Relaxed structures: Pt4GeSi

In Pt4GeSi, every Pt atom was replaced by Co, Ni, Pd or Ir. Each began in the structure of Pt4GeSi, and the atoms and the lattice relaxed within its symmetry.

Co4GeSi (R-3m), spin-polarized, relaxed in PBEsol (VASP):
{"group": "R-3m", "cell": {"a": 3.738, "c": 18.278}, "sites": [["Co", "6c", 0, 0, 0.1219], ["Co", "6c", 0, 0, 0.3718], ["Ge", "3b", 0, 0, 0.5], ["Si", "3a", 0, 0, 0]]}

Ni4GeSi (C2/m), relaxed in PBEsol (VASP):
{"group": "C2/m", "cell": {"a": 6.762, "b": 3.627, "c": 6.762, "beta": 114.44}, "sites": [["Ge", "2d", 0, 0.5, 0.5], ["Ni", "4i", 0.1244, 0, 0.3662], ["Ni", "4i", 0.1265, 0.5, 0.8819], ["Si", "2a", 0, 0, 0]]}

Co4GeSi (C2/m), held on the lattice of Pt4GeSi, spin-polarized, relaxed in PBEsol (VASP):
{"group": "C2/m", "cell": {"a": 7.276, "b": 3.938, "c": 7.276, "beta": 114.12}, "sites": [["Co", "4i", 0.1204, 0, 0.3582], ["Co", "4i", 0.1294, 0.5, 0.8893], ["Ge", "2d", 0, 0.5, 0.5], ["Si", "2a", 0, 0, 0]]}
